Relaxed structures: BaFe2PAs

In BaFe2PAs, every As atom was replaced by Sb or Bi. Each began in the structure of BaFe2PAs, and the atoms and the lattice relaxed within its symmetry.

BaFe2PAs (I4mm), relaxed in PBEsol (VASP):
{"group": "I4mm", "cell": {"a": 3.839, "c": 12.322}, "sites": [["As", "2a", 0, 0, 0.3463], ["Ba", "2a", 0, 0, 0.0042], ["Fe", "4b", 0, 0.5, 0.2443], ["P", "2a", 0, 0, 0.661]]}

BaFe2PSb (I4mm), held on the lattice of BaFe2PAs, relaxed in PBEsol (VASP):
{"group": "I4mm", "cell": {"a": 3.839, "c": 12.324}, "sites": [["Ba", "2a", 0, 0, 0.015], ["Fe", "4b", 0, 0.5, 0.2353], ["P", "2a", 0, 0, 0.6578], ["Sb", "2a", 0, 0, 0.3566]]}
